Relaxed structures: Hf2Sb

Films of Hf2Sb with (001) faces were cut to different thicknesses. Each has the bulk's composition, and bare surfaces. The in-plane lattice was held at the bulk's, and all atoms relaxed.

The (001) surface of Hf2Sb (I4/mmm), 4.7 Å film, relaxed in r2SCAN:
3
Lattice="3.6931 0 0 0 3.6931 0 0 0 16.0822" pbc="T T F"
Hf 0 0 6.618
Sb 1.847 1.847 8.041
Hf 0 0 9.464

The (001) surface of Hf2Sb (I4/mmm), 4.7 Å film, relaxed in PBEsol:
3
Lattice="3.6608 0 0 0 3.6608 0 0 0 16.0822" pbc="T T F"
Hf 0 0 6.62
Sb 1.83 1.83 8.041
Hf 0 0 9.462

The (001) surface of Hf2Sb (I4/mmm), 9.4 Å film, relaxed in r2SCAN:
6
Lattice="3.6931 0 0 0 3.6931 0 0 0 20.805" pbc="T T F"
Hf 0 0 6.567
Sb 1.847 1.847 8.059
Hf 0 0 9.546
Hf 1.847 1.847 11.259
Sb 0 0 12.746
Hf 1.847 1.847 14.238

The (001) surface of Hf2Sb (I4/mmm), 9.4 Å film, relaxed in PBEsol:
6
Lattice="3.6608 0 0 0 3.6608 0 0 0 20.805" pbc="T T F"
Hf 0 0 6.589
Sb 1.83 1.83 8.087
Hf 0 0 9.56
Hf 1.83 1.83 11.245
Sb 0 0 12.718
Hf 1.83 1.83 14.216

The (001) surface of Hf2Sb (I4/mmm), 14.2 Å film, relaxed in r2SCAN:
9
Lattice="3.6931 0 0 0 3.6931 0 0 0 25.5278" pbc="T T F"
Hf 0 0 6.543
Sb 1.847 1.847 8.02
Hf 0 0 9.524
Hf 1.847 1.847 11.225
Sb 0 0 12.764
Hf 1.847 1.847 14.303
Hf 0 0 16.004
Sb 1.847 1.847 17.507
Hf 0 0 18.985

The (001) surface of Hf2Sb (I4/mmm), 14.2 Å film, relaxed in PBEsol:
9
Lattice="3.6608 0 0 0 3.6608 0 0 0 25.5278" pbc="T T F"
Hf 0 0 6.585
Sb 1.83 1.83 8.068
Hf 0 0 9.559
Hf 1.83 1.83 11.232
Sb 0 0 12.764
Hf 1.83 1.83 14.296
Hf 0 0 15.969
Sb 1.83 1.83 17.459
Hf 0 0 18.943

The (001) surface of Hf2Sb (I4/mmm), 18.9 Å film, relaxed in r2SCAN:
12
Lattice="3.6931 0 0 0 3.6931 0 0 0 30.2507" pbc="T T F"
Hf 0 0 6.518
Sb 1.847 1.847 8.001
Hf 0 0 9.497
Hf 1.847 1.847 11.194
Sb 0 0 12.74
Hf 1.847 1.847 14.285
Hf 0 0 15.966
Sb 1.847 1.847 17.511
Hf 0 0 19.056
Hf 1.847 1.847 20.753
Sb 0 0 22.25
Hf 1.847 1.847 23.732

The (001) surface of Hf2Sb (I4/mmm), 18.9 Å film, relaxed in PBEsol:
12
Lattice="3.6608 0 0 0 3.6608 0 0 0 30.2507" pbc="T T F"
Hf 0 0 6.583
Sb 1.83 1.83 8.068
Hf 0 0 9.555
Hf 1.83 1.83 11.224
Sb 0 0 12.759
Hf 1.83 1.83 14.301
Hf 0 0 15.949
Sb 1.83 1.83 17.492
Hf 0 0 19.027
Hf 1.83 1.83 20.696
Sb 0 0 22.183
Hf 1.83 1.83 23.667
